Relaxed structures: GaTeH

In GaTeH, every Ga atom was replaced by Y, Tl or Bi. Each began in the structure of GaTeH, and the atoms and the lattice relaxed within its symmetry.

GaTeH (P-1), relaxed in rVV10 (our DFT code):
{"group": "P-1", "cell": {"a": 4.177, "b": 4.178, "c": 10.1, "alpha": 89.15, "beta": 89.97, "gamma": 60.01}, "sites": [["Ga", "2i", 0.0021, 0.9955, 0.6219], ["H", "2i", 0.0523, 0.8983, 0.0081], ["Te", "2i", 0.3283, 0.344, 0.2529]]}

GaTeH (P-1), relaxed in LDA (GPAW):
{"group": "P-1", "cell": {"a": 4.032, "b": 4.032, "c": 9.664, "alpha": 88.84, "beta": 88.83, "gamma": 60.02}, "sites": [["Ga", "2i", 0.0033, 0.0032, 0.3761], ["H", "2i", 0.0513, 0.0521, 0.9842], ["Te", "2i", 0.3258, 0.326, 0.7529]]}

GaTeH (P-1), relaxed in r2SCAN+rVV10 (VASP):
{"group": "P-1", "cell": {"a": 4.084, "b": 4.084, "c": 10.558, "alpha": 89.36, "beta": 89.99, "gamma": 60.0}, "sites": [["Ga", "2i", 0.0015, 0.9968, 0.6144], ["H", "2i", 0.0517, 0.8974, 0.0085], ["Te", "2i", 0.3295, 0.3412, 0.2672]]}

YTeH (C2/m), relaxed in r2SCAN+rVV10 (VASP):
{"group": "C2/m", "cell": {"a": 7.447, "b": 4.303, "c": 12.247, "beta": 101.13}, "sites": [["H", "4i", 0.0318, 0, 0.98], ["Te", "4i", 0.2494, 0.5, 0.2362], ["Y", "4i", 0.1248, 0, 0.368]]}

TlTeH (P-1), relaxed in LDA (CP2K):
{"group": "P-1", "cell": {"a": 4.424, "b": 4.425, "c": 9.37, "alpha": 89.64, "beta": 89.56, "gamma": 60.52}, "sites": [["H", "2i", 0.0451, 0.0538, 0.9938], ["Te", "2i", 0.3322, 0.3335, 0.7957], ["Tl", "2i", 0.0007, 0.0005, 0.3492]]}

BiTeH (P-1), relaxed in LDA (GPAW):
{"group": "P-1", "cell": {"a": 4.205, "b": 4.206, "c": 9.249, "alpha": 93.21, "beta": 93.51, "gamma": 90.01}, "sites": [["Bi", "2i", 0.0252, 0.0234, 0.6642], ["H", "2i", 0.0605, 0.0665, 0.0143], ["Te", "2i", 0.4617, 0.4646, 0.2544]]}
